Relaxed structures: RbBr

One point defect at a time was put into RbBr: Rb vacancy; Br vacancy; Li interstitial. The perfect cell has 32 atoms. Its lattice was held, and the atoms relaxed.

A neutral Rb vacancy in RbBr (Fm-3m), 32-atom cell, spin-polarized, relaxed in r2SCAN (VASP):
{"group": "Im-3m", "cell": {"a": 13.857}, "sites": [["Br", "8c", 0.25, 0.25, 0.25], ["Br", "12d", 0, 0.25, 0.5], ["Br", "12e", 0, 0, 0.2585], ["Rb", "6b", 0, 0, 0.5], ["Rb", "24h", 0, 0.2483, 0.2483]]}

A neutral Rb vacancy in RbBr (Fm-3m), 32-atom cell, spin-polarized, relaxed in PBE (VASP):
{"group": "Im-3m", "cell": {"a": 14.044}, "sites": [["Br", "8c", 0.25, 0.25, 0.25], ["Br", "12d", 0, 0.25, 0.5], ["Br", "12e", 0, 0, 0.2614], ["Rb", "6b", 0, 0, 0.5], ["Rb", "24h", 0, 0.2481, 0.2481]]}

A neutral Br vacancy in RbBr (Fm-3m), 32-atom cell, spin-polarized, relaxed in r2SCAN (VASP):
{"group": "Im-3m", "cell": {"a": 13.857}, "sites": [["Br", "6b", 0, 0, 0.5], ["Br", "24h", 0, 0.2503, 0.2503], ["Rb", "8c", 0.25, 0.25, 0.25], ["Rb", "12d", 0, 0.25, 0.5], ["Rb", "12e", 0, 0, 0.2505]]}

A neutral Br vacancy in RbBr (Fm-3m), 32-atom cell, spin-polarized, relaxed in PBE (VASP):
{"group": "Im-3m", "cell": {"a": 14.044}, "sites": [["Br", "6b", 0, 0, 0.5], ["Br", "24h", 0, 0.2498, 0.2498], ["Rb", "8c", 0.25, 0.25, 0.25], ["Rb", "12d", 0, 0.25, 0.5], ["Rb", "12e", 0, 0, 0.252]]}

A neutral Li interstitial in RbBr (Fm-3m), 32-atom cell, spin-polarized, relaxed in r2SCAN (VASP):
{"group": "I-43m", "cell": {"a": 13.857}, "sites": [["Br", "8c", 0.1069, 0.1069, 0.8931], ["Br", "24g", 0.1158, 0.37, 0.63], ["Li", "2a", 0, 0, 0], ["Rb", "8c", 0.1424, 0.1424, 0.1424], ["Rb", "24g", 0.1196, 0.1196, 0.6305]]}

A neutral Li interstitial in RbBr (Fm-3m), 32-atom cell, spin-polarized, relaxed in PBE (VASP) (doubtful):
{"group": "I-43m", "cell": {"a": 14.044}, "sites": [["Br", "8c", 0.1066, 0.1066, 0.8934], ["Br", "24g", 0.117, 0.3702, 0.6298], ["Li", "2a", 0, 0, 0], ["Rb", "8c", 0.1421, 0.1421, 0.1421], ["Rb", "24g", 0.1199, 0.1199, 0.6291]]}
